Trigonal Ni2CoCuIn2 from first principles

This crystal was built from Ni2AgCuIn2 (P3m1; itself made from Ni2In by substitution) by replacing Ag by Co.

VASP relaxed the cell in PBEsol, with PBE PAW potentials (Co, Ni, Cu, In_d), a 500 eV cutoff, Gaussian smearing of 0.1 eV. That geometry also served for r2SCAN (VASP). A copy was also relaxed with the machine-learned potential MACE-MPA-0.

Computing times, on virtual CPUs of a shared AMD EPYC server
Method | k-points | One run
PBEsol (VASP) | 9×9×7 | 4 min on 2 CPUs
r2SCAN (VASP) | 9×9×7 | 5.9 min on 8 CPUs
MACE-MPA-0 | n/a | under 1 s on 1 CPU
One run is the wall time to compute the 6-atom cell from scratch, at fixed geometry with those k-points, plus any analysis of its bands, orbitals and charges, which differs between methods.

A machine-learned potential finds that this structure, once disturbed, distorts and gains at least 12 meV per atom. The density of states is a broadened average over interpolated bands, and can be 20% or more from the value at the Fermi level itself. The spins were started parallel, and another order may lie lower.

data_Ni2CoCuIn2
_symmetry_space_group_name_H-M 'P3m1'
_symmetry_Int_Tables_number 156
_cell_length_a 4.231
_cell_length_b 4.231
_cell_length_c 5.216
_cell_angle_alpha 90
_cell_angle_beta 90
_cell_angle_gamma 120
loop_
_atom_site_label
_atom_site_fract_x
_atom_site_fract_y
_atom_site_fract_z
Ni1 0 0 0.502
Ni2 0.3333 0.6667 0.1675
Cu1 0 0 0.9995
Co1 0.6667 0.3333 0.8305
In1 0.6667 0.3333 0.3152
In2 0.3333 0.6667 0.6852

At 0 K, MACE-MPA-0 finds no imaginary vibration in a supercell of 48 atoms.

Property | Method and value
Formation energy (eV/atom) | PBEsol gives 0.002, MACE-MPA-0 gives 0.029
Spin moment per atom (μB) | PBEsol gives 0.12, r2SCAN gives 0.28
Volume per atom (Å³) | PBEsol gives 13.47, MACE-MPA-0 gives 14.17
Bulk modulus (GPa) | MACE-MPA-0 gives 133
Density of states at E_F (states/eV per atom) | PBEsol gives 0.65, r2SCAN gives 0.44

It has no band gap in PBEsol, and the states at the Fermi level are mainly Co d and Ni d.